CaHgSb (P-62m)

This crystal was modelled from CaHgAs (P-62m; itself made from CaAgAs by substitution) by replacing As by P, then replacing P by Sb.

How was it computed?
PBEsol: plane-wave DFT (VASP), gave the structure
MACE-MPA-0: machine-learned potential, relaxed for itself

Computing times, on virtual CPUs of a shared server
Method | k-points | One run
PBEsol (VASP) | 5×5×8 | 3.2 min on 1 CPU
MACE-MPA-0 | n/a | under 1 s on 1 CPU
One run is the wall time to compute the 9-atom cell from scratch, at fixed geometry with those k-points, plus any analysis of its bands, orbitals and charges, which differs between methods.

The density of states is a broadened average over interpolated bands, and can be 20% or more from the value at the Fermi level itself.

What does the calculation predict?
Property | Method and value
Formation energy (eV/atom) | PBEsol gives −0.607, MACE-MPA-0 gives −0.567
Volume per atom (Å³) | PBEsol gives 27.10, MACE-MPA-0 gives 28.84
Density of states at E_F (states/eV per atom) | PBEsol gives 0.35

It has no band gap in PBEsol.

What is known of its stability?
At 0 K, MACE-MPA-0 finds it unstable, with imaginary vibration at the zone centre (down to 28i cm⁻¹).

Where are the atoms?
The crystal is hexagonal, P-62m (No. 189), with a = 7.975 Å, c = 4.428 Å. Its sites are Ca 3g (0, 0.5970, 1/2); Sb 1b (0, 0, 1/2), 2c (1/3, 2/3, 0); Hg 3f (0, 0.2565, 0).